Computed properties of LaHf2Hg3In6 (C2/m)

This crystal was modelled from ScZnIn2 (P4/mmm) by replacing Sc by Hf, then replacing 33.3% of the Hf by La in an ordered pattern, then replacing Zn by Hg.

How was it computed?
We optimised the atoms and lattice with plane-wave r2SCAN in our DFT code, keeping the symmetry. For comparison we relaxed it with the hybrid HSE06 (our DFT code) and PBEsol (our DFT code).

Computing times, on virtual CPUs of a shared AMD EPYC server
Method | k-points | One run
r2SCAN (our DFT code) | 6×6×4 | 91 s on 2 CPUs
PBEsol (our DFT code) | 6×6×4 | 1.7 min on 1 CPU
r2SCAN+SOC (our DFT code) | 6×6×4 | 2.3 min on 4 CPUs
HSE06 (our DFT code) | 6×6×4 | 80 s on 12 CPUs
One run is the wall time to compute the 12-atom cell from scratch, at fixed geometry with those k-points, plus any analysis of its bands, orbitals and charges, which differs between methods.

HSE06 tends to make a metal's bands too wide and its moments too large, so a GGA is often nearer to measurement. The density of states is a broadened average over interpolated bands, and can be 20% or more from the value at the Fermi level itself.

Where are the atoms?
The crystal is monoclinic (C2/m). Its primitive cell in POSCAR format:
LaHf2Hg3In6
1.0
4.5788 0.0265 4.4845
0.0265 4.5788 4.4845
-4.5266 -4.5266 4.4066
La Hf Hg In
1 2 3 6
Direct
0 0 0
0.3346 0.3346 0.3119
0.6654 0.6654 0.6881
0.1687 0.1687 0.6573
0.5 0.5 0
0.8313 0.8313 0.3427
0 0.5 0
0.3476 0.83 0.3478
0.6524 0.17 0.6522
0.5 0 0
0.83 0.3476 0.3478
0.17 0.6524 0.6522

What does the calculation predict?
Formation energy (eV/atom): r2SCAN gives −0.253, HSE06 gives −0.267, PBEsol gives −0.264
Volume per atom (Å³): r2SCAN gives 23.10, HSE06 gives 23.12, PBEsol gives 22.41
Bulk modulus (GPa): PBEsol gives 79
Density of states within 0.4 eV of E_F (states/eV per atom): r2SCAN gives 0.39, HSE06 gives 0.33, PBEsol gives 0.42
Shear modulus (GPa): PBEsol gives 34
Debye temperature from elasticity (K): PBEsol gives 208

It has no band gap in r2SCAN. It has none in HSE06 either. Local-orbital AM05 in the program SIESTA disagrees on the formation energy, giving −0.427 eV/atom.

What is known of its stability?
At 0 K, r2SCAN finds no imaginary vibration at the zone centre.